Relaxed structures: GaAl2P3

A uniaxial stress strained GaAl2P3 along [0001]. Positive strain is tensile. Indices refer to the conventional cell of the ordered crystal (P3m1). On the cubic axes of the simpler crystal in which Al and Ga aren't told apart, [0001] is of the type <111>. The atoms and the rest of the lattice relaxed, so that the only stress is the imposed one.

GaAl2P3 (P3m1), -1.6% uniaxial strain along [0001], relaxed in r2SCAN (VASP):
{"group": "P3m1", "cell": {"a": 3.877, "c": 9.312}, "sites": [["Al", "1b", "1/3", "2/3", 0.332], ["Al", "1c", "2/3", "1/3", 0.6657], ["Ga", "1a", 0, 0, 0.9992], ["P", "1a", 0, 0, 0.2512], ["P", "1b", "1/3", "2/3", 0.5845], ["P", "1c", "2/3", "1/3", 0.9174]]}

GaAl2P3 (P3m1), -1.6% uniaxial strain along [0001], relaxed in PBEsol (VASP):
{"group": "P3m1", "cell": {"a": 3.875, "c": 9.305}, "sites": [["Al", "1b", "1/3", "2/3", 0.3318], ["Al", "1c", "2/3", "1/3", 0.6659], ["Ga", "1a", 0, 0, 0.999], ["P", "1a", 0, 0, 0.2507], ["P", "1b", "1/3", "2/3", 0.5846], ["P", "1c", "2/3", "1/3", 0.918]]}

GaAl2P3 (P3m1), -0.8% uniaxial strain along [0001], relaxed in r2SCAN (VASP):
{"group": "P3m1", "cell": {"a": 3.871, "c": 9.388}, "sites": [["Al", "1b", "1/3", "2/3", 0.3325], ["Al", "1c", "2/3", "1/3", 0.6662], ["Ga", "1a", 0, 0, 0.9997], ["P", "1a", 0, 0, 0.2506], ["P", "1b", "1/3", "2/3", 0.584], ["P", "1c", "2/3", "1/3", 0.917]]}

GaAl2P3 (P3m1), -0.8% uniaxial strain along [0001], relaxed in PBEsol (VASP):
{"group": "P3m1", "cell": {"a": 3.868, "c": 9.381}, "sites": [["Al", "1b", "1/3", "2/3", 0.3323], ["Al", "1c", "2/3", "1/3", 0.6665], ["Ga", "1a", 0, 0, 0.9996], ["P", "1a", 0, 0, 0.2501], ["P", "1b", "1/3", "2/3", 0.584], ["P", "1c", "2/3", "1/3", 0.9176]]}

GaAl2P3 (P3m1), +0.8% uniaxial strain along [0001], relaxed in r2SCAN (VASP):
{"group": "P3m1", "cell": {"a": 3.859, "c": 9.539}, "sites": [["Al", "1b", "1/3", "2/3", 0.3333], ["Al", "1c", "2/3", "1/3", 0.6672], ["Ga", "1a", 0, 0, 0.0006], ["P", "1a", 0, 0, 0.2497], ["P", "1b", "1/3", "2/3", 0.583], ["P", "1c", "2/3", "1/3", 0.9163]]}

GaAl2P3 (P3m1), +0.8% uniaxial strain along [0001], relaxed in PBEsol (VASP):
{"group": "P3m1", "cell": {"a": 3.855, "c": 9.532}, "sites": [["Al", "1b", "1/3", "2/3", 0.3332], ["Al", "1c", "2/3", "1/3", 0.6675], ["Ga", "1a", 0, 0, 0.0006], ["P", "1a", 0, 0, 0.249], ["P", "1b", "1/3", "2/3", 0.5829], ["P", "1c", "2/3", "1/3", 0.9168]]}

GaAl2P3 (P3m1), +1.6% uniaxial strain along [0001], relaxed in r2SCAN (VASP):
{"group": "P3m1", "cell": {"a": 3.853, "c": 9.615}, "sites": [["Al", "1b", "1/3", "2/3", 0.3336], ["Al", "1c", "2/3", "1/3", 0.6676], ["Ga", "1a", 0, 0, 0.0011], ["P", "1a", 0, 0, 0.2492], ["P", "1b", "1/3", "2/3", 0.5825], ["P", "1c", "2/3", "1/3", 0.916]]}

GaAl2P3 (P3m1), +1.6% uniaxial strain along [0001], relaxed in PBEsol (VASP):
{"group": "P3m1", "cell": {"a": 3.849, "c": 9.608}, "sites": [["Al", "1b", "1/3", "2/3", 0.3335], ["Al", "1c", "2/3", "1/3", 0.668], ["Ga", "1a", 0, 0, 0.001], ["P", "1a", 0, 0, 0.2486], ["P", "1b", "1/3", "2/3", 0.5825], ["P", "1c", "2/3", "1/3", 0.9165]]}

GaAl2P3 (P3m1), +1.6% uniaxial strain along [0001], relaxed in PBEsol+D3(BJ) (GPAW):
{"group": "P3m1", "cell": {"a": 3.831, "c": 9.562}, "sites": [["Al", "1b", "1/3", "2/3", 0.3342], ["Al", "1c", "2/3", "1/3", 0.6673], ["Ga", "1a", 0, 0, 0.0012], ["P", "1a", 0, 0, 0.2499], ["P", "1b", "1/3", "2/3", 0.5824], ["P", "1c", "2/3", "1/3", 0.9149]]}

GaAl2P3 (P3m1), +1.6% uniaxial strain along [0001], other dimensions held, relaxed in r2SCAN (VASP):
{"group": "P3m1", "cell": {"a": 3.865, "c": 9.615}, "sites": [["Al", "1b", "1/3", "2/3", 0.3335], ["Al", "1c", "2/3", "1/3", 0.6675], ["Ga", "1a", 0, 0, 0.0009], ["P", "1a", 0, 0, 0.2494], ["P", "1b", "1/3", "2/3", 0.5827], ["P", "1c", "2/3", "1/3", 0.916]]}

GaAl2P3 (P3m1), +1.6% uniaxial strain along [0001], other dimensions held, relaxed in PBEsol (VASP):
{"group": "P3m1", "cell": {"a": 3.861, "c": 9.608}, "sites": [["Al", "1b", "1/3", "2/3", 0.3334], ["Al", "1c", "2/3", "1/3", 0.6678], ["Ga", "1a", 0, 0, 0.0008], ["P", "1a", 0, 0, 0.2488], ["P", "1b", "1/3", "2/3", 0.5826], ["P", "1c", "2/3", "1/3", 0.9166]]}
